Monoclinic CuBi2S4 from first principles

CuBi2S4 was derived from HgBi2S4 (C2/m) by replacing Hg by Cu.

We optimised the atoms and lattice with plane-wave r2SCAN, keeping the symmetry. For comparison we relaxed it with the hybrid HSE06, PBEsol and the machine-learned potential MACE-MPA-0.

Computing times, on virtual CPUs of a shared AMD EPYC server
Method | k-points | One run
r2SCAN | 8×8×8 | 4.7 min on 4 CPUs
PBEsol | 8×8×8 | 3 min on 2 CPUs
HSE06 | 8×8×8 | 2 min on 16 CPUs
MACE-MPA-0 | n/a | under 1 s on 1 CPU
One run is the wall time to compute the 14-atom cell from scratch, at fixed geometry with those k-points, plus any analysis of its bands, orbitals and charges, which differs between methods.

A machine-learned potential finds that this structure, once disturbed, distorts and gains at least 20 meV per atom. The formation energy's elemental references include the S8 molecule. HSE06 tends to make a metal's bands too wide and its moments too large, so a GGA is often nearer to measurement. The density of states is a broadened average over interpolated bands, and can be 20% or more from the value at the Fermi level itself.

data_CuBi2S4
_symmetry_space_group_name_H-M 'C2/m'
_symmetry_Int_Tables_number 12
_cell_length_a 12.392
_cell_length_b 3.981
_cell_length_c 14.247
_cell_angle_alpha 90
_cell_angle_beta 115.06
_cell_angle_gamma 90
loop_
_atom_site_label
_atom_site_fract_x
_atom_site_fract_y
_atom_site_fract_z
S1 0.1484 0 0.1603
S2 0.4902 0 0.3366
S3 0.3851 0 0.046
S4 0.1595 0 0.5593
Cu1 0 0 0
Cu2 0 0.5 0.5
Bi1 0.1549 0 0.3696
Bi2 0.7898 0 0.1392

Property | r2SCAN | HSE06 | PBEsol | MACE-MPA-0
Formation energy (eV/atom) | −0.332 | −0.227 | −0.295 | −0.266
Volume per atom (Å³) | 22.74 | 22.91 | 21.52 | 23.16
Density of states within 0.4 eV of E_F (states/eV per atom) | 0.44 | 0.36 | 0.46 | n/a

It has no band gap in r2SCAN, and the states at the Fermi level are mainly S p and Cu d. It has none in HSE06 either.

At 0 K, MACE-MPA-0 finds it unstable against strain.